Relaxed structures: Ru2CoNiAl4

In Ru2CoNiAl4, every Co atom was replaced by Rh, Ir or Pt. Each began in the structure of Ru2CoNiAl4, and the atoms and the lattice relaxed within its symmetry.

Ru2CoNiAl4 (R-3m), relaxed in revTPSS (VASP):
{"group": "R-3m", "cell": {"a": 4.121, "c": 20.171}, "sites": [["Al", "6c", 0, 0, 0.1264], ["Al", "6c", 0, 0, 0.3765], ["Co", "3b", 0, 0, 0.5], ["Ni", "3a", 0, 0, 0], ["Ru", "6c", 0, 0, 0.2512]]}

Ru2CoNiAl4 (R-3m), relaxed in LDA (SIESTA):
{"group": "R-3m", "cell": {"a": 4.087, "c": 20.007}, "sites": [["Al", "6c", 0, 0, 0.1264], ["Al", "6c", 0, 0, 0.3765], ["Co", "3b", 0, 0, 0.5], ["Ni", "3a", 0, 0, 0], ["Ru", "6c", 0, 0, 0.2513]]}

Ru2RhNiAl4 (R-3m), relaxed in PBEsol (GPAW):
{"group": "R-3m", "cell": {"a": 4.174, "c": 20.438}, "sites": [["Al", "6c", 0, 0, 0.1243], ["Al", "6c", 0, 0, 0.3746], ["Ni", "3a", 0, 0, 0], ["Rh", "3b", 0, 0, 0.5], ["Ru", "6c", 0, 0, 0.252]]}

Ru2RhNiAl4 (R-3m), relaxed in LDA (SIESTA):
{"group": "R-3m", "cell": {"a": 4.137, "c": 20.263}, "sites": [["Al", "6c", 0, 0, 0.1242], ["Al", "6c", 0, 0, 0.3745], ["Ni", "3a", 0, 0, 0], ["Rh", "3b", 0, 0, 0.5], ["Ru", "6c", 0, 0, 0.2521]]}

Ru2IrNiAl4 (R-3m), relaxed in PBE (VASP):
{"group": "R-3m", "cell": {"a": 4.214, "c": 20.61}, "sites": [["Al", "6c", 0, 0, 0.1241], ["Al", "6c", 0, 0, 0.3745], ["Ir", "3b", 0, 0, 0.5], ["Ni", "3a", 0, 0, 0], ["Ru", "6c", 0, 0, 0.2521]]}

Ru2IrNiAl4 (R-3m), relaxed in LDA (SIESTA):
{"group": "R-3m", "cell": {"a": 4.148, "c": 20.284}, "sites": [["Al", "6c", 0, 0, 0.1237], ["Al", "6c", 0, 0, 0.3742], ["Ir", "3b", 0, 0, 0.5], ["Ni", "3a", 0, 0, 0], ["Ru", "6c", 0, 0, 0.2521]]}

Ru2PtNiAl4 (R-3m), relaxed in PBE (VASP):
{"group": "R-3m", "cell": {"a": 4.228, "c": 20.73}, "sites": [["Al", "6c", 0, 0, 0.1217], ["Al", "6c", 0, 0, 0.3724], ["Ni", "3a", 0, 0, 0], ["Pt", "3b", 0, 0, 0.5], ["Ru", "6c", 0, 0, 0.2503]]}

Ru2PtNiAl4 (R-3m), relaxed in revTPSS (VASP):
{"group": "R-3m", "cell": {"a": 4.19, "c": 20.541}, "sites": [["Al", "6c", 0, 0, 0.1217], ["Al", "6c", 0, 0, 0.3724], ["Ni", "3a", 0, 0, 0], ["Pt", "3b", 0, 0, 0.5], ["Ru", "6c", 0, 0, 0.2503]]}

Ru2PtNiAl4 (R-3m), relaxed in LDA (SIESTA):
{"group": "R-3m", "cell": {"a": 4.161, "c": 20.406}, "sites": [["Al", "6c", 0, 0, 0.1214], ["Al", "6c", 0, 0, 0.3722], ["Ni", "3a", 0, 0, 0], ["Pt", "3b", 0, 0, 0.5], ["Ru", "6c", 0, 0, 0.2503]]}
